Trigonal LaYI6 from first principles

LaYI6 was derived from YI3 (R-3) by replacing 50% of the Y by La in an ordered pattern.

Structure relaxed by PBE+D3(BJ) in the program VASP. Also run on that structure: the hybrid HSE06@PBE (GPAW). Relaxed separately: the machine-learned potential SevenNet-l3i5+D3(BJ) and LDA (Quantum ESPRESSO).

Computing times, on virtual CPUs of a shared server
Method | k-points | One run
PBE+D3(BJ) (VASP) | 4×4×4 | not given
LDA (Quantum ESPRESSO) | 4×4×4 | 4.4 min on 2 CPUs
HSE06@PBE (GPAW) | 3×3×3 | not given
SevenNet-l3i5+D3(BJ) | n/a | under 1 s on 1 CPU
One run is the wall time to compute the 8-atom cell from scratch, at fixed geometry with those k-points, plus any analysis of its bands, orbitals and charges, which differs between methods.

Spin-orbit coupling is left out of the properties listed below, though the crystal holds I. The formation energy's elemental references include the I2 molecule.

The crystal is trigonal (R3). Its primitive cell in fractional coordinates:
a, b, c = 8.185, 8.185, 8.185 Å; α, β, γ = 55.66°, 55.66°, 55.66°
La 0.1654 0.1654 0.1654
Y 0.8337 0.8337 0.8337
I 0.598 0.9203 0.2393
I 0.7422 0.4302 0.0707
I 0.0707 0.7422 0.4302
I 0.4302 0.0707 0.7422
I 0.9203 0.2393 0.598
I 0.2393 0.598 0.9203

La has 6 I at 3.16 Å; Y has 6 I at 3.02 to 3.03 Å.

Property | Method and value
Band gap (eV) | PBE+D3(BJ) gives 2.72, HSE06@PBE gives 4.19, LDA gives 2.53
Formation energy (eV/atom) | PBE+D3(BJ) gives −1.787, SevenNet-l3i5+D3(BJ) gives −1.786, LDA gives −1.818
Volume per atom (Å³) | PBE+D3(BJ) gives 43.58, SevenNet-l3i5+D3(BJ) gives 42.58, LDA gives 41.09
Mean static permittivity | PBE+D3(BJ) gives 7.5
Bulk modulus (GPa) | PBE+D3(BJ) gives 10, SevenNet-l3i5+D3(BJ) gives 11
Harmonic-mean electron mass (m_e) | LDA gives 1.268

In PBE+D3(BJ) the gap is indirect; the valence edge is mainly I p; the conduction edge is mainly Y d, La d and La f.

At 0 K, PBE+D3(BJ) finds no imaginary vibration at the zone centre.